Relaxed structures: VHf4TaC6

One point defect at a time was put into VHf4TaC6: Hf vacancy (site 2 of 4); Hf vacancy (site 4 of 4). The perfect cell has 36 atoms. Its lattice was held, and the atoms relaxed.

VHf4TaC6 (P1), relaxed in r2SCAN+rVV10:
36
Lattice="-1.474 3.2001 6.235 -5.4976 1.6 -6.228 -6.9716 -4.8001 0.007" pbc="T T T"
Hf -8.05 0 -5.168
C -5.874 0 -4.589
Hf -10.654 -1.6 -4.129
C -8.365 -1.6 -3.61
V -6.232 1.6 -3.111
C -11.082 0 -2.561
C -4.111 1.6 -2.568
Hf -8.778 -3.2 -2.077
Hf -8.778 0 -2.077
C -6.555 0 -1.618
C -6.555 3.2 -1.618
Ta -11.4 -1.601 -1.053
Ta -4.428 -0.001 -1.06
C -9.205 -1.6 -0.521
C -2.234 0 -0.528
C -9.205 1.6 -0.521
Hf -6.975 -1.6 0.007
Hf -0.003 0 0
Hf -6.975 1.6 0.007
C -4.772 -1.6 0.476
C -11.743 0 0.483
C -4.772 1.6 0.476
Hf -9.524 0 1.067
Hf -2.552 1.6 1.06
C -7.348 -3.2 1.646
C -7.348 0 1.646
Hf -5.156 0 2.099
Hf -5.156 3.2 2.099
C -9.839 -1.6 2.625
C -2.868 0 2.618
V -7.706 -1.6 3.124
V -7.706 1.6 3.124
C -5.585 1.6 3.667
Hf -3.281 1.6 4.151
C -8.029 0 4.617
Ta -5.902 -0.001 5.175

A neutral Hf vacancy (site 2 of 4) in VHf4TaC6 (P1), 36-atom cell, relaxed in r2SCAN:
35
Lattice="-1.4776 3.2072 6.2442 -5.5075 1.6036 -6.2364 -6.985 -4.8108 0.0079" pbc="T T T"
Hf -8.055 0.007 -5.174
C -5.873 0.034 -4.619
Hf -10.691 -1.618 -4.104
C -8.274 -1.578 -3.606
V -6.26 1.61 -3.172
V -6.367 -1.668 -3.089
C -4.257 1.605 -2.582
C -11.046 -0.01 -2.541
Hf -8.786 -0.039 -2.055
C -6.585 -0.03 -1.612
C -6.583 3.234 -1.627
Ta -4.387 0.004 -1.067
Ta -11.352 -1.61 -1.047
C -9.271 -1.554 -0.477
C -2.286 -0.046 -0.496
C -9.206 1.602 -0.513
Hf -7.008 -1.63 -0.036
Hf -6.975 1.611 0.002
C -4.793 -1.619 0.492
C -11.76 0.012 0.516
C -4.783 1.609 0.483
Hf -2.553 1.59 0.978
Hf -9.55 0.006 1.133
C -7.37 -3.231 1.61
C -7.375 -0.007 1.661
Hf -5.167 -0.006 2.119
Hf -5.176 3.231 2.133
C -9.753 -1.636 2.625
C -2.877 0 2.622
V -7.86 -1.557 3.119
C -5.537 1.612 3.692
Hf -3.274 1.641 4.151
C -7.975 0.004 4.584
Ta -5.862 0.003 5.204
Hf -8.474 -1.576 6.179

A neutral Hf vacancy (site 2 of 4) in VHf4TaC6 (P1), 36-atom cell, relaxed in PBEsol:
35
Lattice="-1.468 3.1845 6.2038 -5.4725 1.5922 -6.1961 -6.9406 -4.7768 0.0077" pbc="T T T"
Hf -8.007 0.004 -5.14
C -5.839 0.027 -4.58
Hf -10.613 -1.608 -4.078
C -8.235 -1.573 -3.582
V -6.295 -1.642 -3.072
V -6.227 1.594 -3.143
C -4.217 1.593 -2.562
C -10.994 -0.007 -2.531
Hf -8.739 -0.039 -2.045
C -6.541 -0.023 -1.614
C -6.537 3.206 -1.622
Ta -4.369 0.007 -1.059
Ta -11.294 -1.601 -1.041
C -9.203 -1.552 -0.482
C -2.265 -0.037 -0.497
C -9.154 1.59 -0.513
Hf -6.962 -1.616 -0.034
Hf -6.933 1.598 0.001
C -4.76 -1.606 0.488
C -11.686 0.009 0.51
C -4.751 1.598 0.482
Hf -2.537 1.583 0.983
Hf -9.487 0.005 1.123
C -7.322 -3.204 1.609
C -7.324 -0.007 1.65
Hf -5.132 -0.005 2.1
Hf -5.129 3.207 2.118
C -9.706 -1.617 2.612
C -2.851 0.001 2.608
V -7.775 -1.55 3.106
C -5.518 1.599 3.662
Hf -3.26 1.63 4.124
C -7.94 0.003 4.544
Ta -5.829 0.002 5.17
Hf -8.419 -1.569 6.15

A neutral Hf vacancy (site 2 of 4) in VHf4TaC6 (P1), 36-atom cell, relaxed in r2SCAN+rVV10:
35
Lattice="-1.474 3.2001 6.235 -5.4976 1.6 -6.228 -6.9716 -4.8001 0.007" pbc="T T T"
Hf -8.041 0.007 -5.167
C -5.863 0.032 -4.611
Hf -10.666 -1.615 -4.099
C -8.264 -1.576 -3.602
V -6.25 1.608 -3.165
V -6.349 -1.662 -3.085
C -4.244 1.601 -2.578
C -11.028 -0.01 -2.54
Hf -8.771 -0.039 -2.054
C -6.572 -0.028 -1.613
C -6.57 3.225 -1.627
Ta -4.38 0.005 -1.066
Ta -11.331 -1.607 -1.047
C -9.251 -1.554 -0.48
C -2.279 -0.043 -0.497
C -9.189 1.599 -0.514
Hf -6.994 -1.627 -0.036
Hf -6.962 1.607 0.001
C -4.783 -1.615 0.49
C -11.737 0.012 0.513
C -4.773 1.606 0.482
Hf -2.549 1.587 0.979
Hf -9.531 0.006 1.129
C -7.355 -3.222 1.61
C -7.36 -0.007 1.657
Hf -5.156 -0.006 2.114
Hf -5.163 3.224 2.129
C -9.738 -1.63 2.621
C -2.871 0.001 2.619
V -7.839 -1.556 3.114
C -5.53 1.608 3.684
Hf -3.27 1.637 4.145
C -7.964 0.005 4.575
Ta -5.852 0.003 5.195
Hf -8.458 -1.573 6.171

A neutral Hf vacancy (site 4 of 4) in VHf4TaC6 (P1), 36-atom cell, relaxed in r2SCAN:
35
Lattice="-1.4776 3.2072 6.2442 -5.5075 1.6036 -6.2364 -6.985 -4.8108 0.0079" pbc="T T T"
Hf -8.05 -0.038 -5.158
C -5.887 -0.028 -4.625
Hf -10.649 -1.611 -4.156
C -8.303 -1.57 -3.565
V -6.236 1.695 -3.048
C -4.117 1.602 -2.598
C -11.039 0.001 -2.534
Hf -8.796 -3.213 -2.142
Hf -8.79 0.01 -2.007
C -6.577 0.029 -1.56
C -6.568 3.17 -1.635
Ta -4.461 -0.018 -1.082
Ta -11.357 -1.562 -1.02
C -9.235 -1.665 -0.582
C -9.236 1.659 -0.566
C -2.235 0.003 -0.528
Hf -7.029 -1.591 0.029
Hf -7.029 1.579 0.058
C -11.825 -0.002 0.437
C -4.782 -1.616 0.484
C -4.774 1.615 0.492
Hf -2.558 1.637 1.03
C -7.369 -3.184 1.65
C -7.353 0.001 1.729
Hf -5.123 -0.004 2.128
Hf -5.172 3.22 2.064
C -2.869 0.007 2.62
C -9.77 -1.632 2.667
V -7.856 -1.543 3.057
V -7.822 1.48 3.067
C -5.568 1.61 3.678
Hf -3.294 1.602 4.163
C -8.063 0 4.584
Ta -5.854 -0.035 5.222
Hf -1.506 3.203 6.221

A neutral Hf vacancy (site 4 of 4) in VHf4TaC6 (P1), 36-atom cell, relaxed in PBEsol:
35
Lattice="-1.468 3.1845 6.2038 -5.4725 1.5922 -6.1961 -6.9406 -4.7768 0.0077" pbc="T T T"
Hf -8.006 -0.036 -5.13
C -5.853 -0.019 -4.572
Hf -10.578 -1.603 -4.131
C -8.254 -1.563 -3.55
V -6.194 1.638 -3.044
C -4.091 1.589 -2.579
C -10.995 0.001 -2.535
Hf -8.74 -3.191 -2.125
Hf -8.751 0.007 -2.001
C -6.538 0.022 -1.574
C -6.528 3.152 -1.617
Ta -4.424 -0.013 -1.07
Ta -11.308 -1.561 -1.022
C -9.176 -1.643 -0.568
C -9.177 1.637 -0.557
C -2.223 0.002 -0.523
Hf -6.982 -1.581 0.025
Hf -0.027 -0.003 -0.016
Hf -6.981 1.571 0.052
C -11.737 -0.001 0.438
C -4.75 -1.601 0.48
C -4.746 1.6 0.485
Hf -2.537 1.629 1.03
C -7.319 -3.165 1.643
C -7.317 -0.003 1.72
Hf -5.092 -0.002 2.106
Hf -5.118 3.197 2.056
C -9.719 -1.615 2.644
C -2.848 0.002 2.602
V -7.755 -1.529 3.054
V -7.756 1.507 3.066
C -5.541 1.597 3.648
Hf -3.268 1.592 4.134
C -8.008 0.003 4.562
Ta -5.837 -0.027 5.178

A neutral Hf vacancy (site 4 of 4) in VHf4TaC6 (P1), 36-atom cell, relaxed in r2SCAN+rVV10:
35
Lattice="-1.474 3.2001 6.235 -5.4976 1.6 -6.228 -6.9716 -4.8001 0.007" pbc="T T T"
Hf -8.037 -0.038 -5.153
C -5.877 -0.025 -4.612
Hf -10.627 -1.609 -4.152
C -8.29 -1.568 -3.564
V -6.225 1.679 -3.05
C -4.109 1.598 -2.594
C -11.024 0.001 -2.536
Hf -8.779 -3.205 -2.139
Hf -8.777 0.009 -2.006
C -6.565 0.027 -1.564
C -6.556 3.164 -1.631
Ta -4.449 -0.017 -1.079
Ta -11.341 -1.56 -1.022
C -9.217 -1.658 -0.579
C -9.218 1.652 -0.565
C -2.232 0.003 -0.527
Hf -7.016 -1.587 0.028
Hf -7.016 1.576 0.056
C -11.798 -0.002 0.437
C -4.772 -1.611 0.483
C -4.766 1.611 0.49
Hf -2.552 1.635 1.029
C -7.354 -3.178 1.647
C -7.341 0 1.725
Hf -5.114 -0.004 2.123
Hf -5.155 3.214 2.062
C -2.862 0.006 2.615
C -9.754 -1.627 2.66
V -7.83 -1.539 3.056
V -7.803 1.487 3.066
C -5.558 1.606 3.671
Hf -3.285 1.598 4.156
C -8.046 0.001 4.579
Ta -5.846 -0.033 5.212
Hf -1.502 3.196 6.214
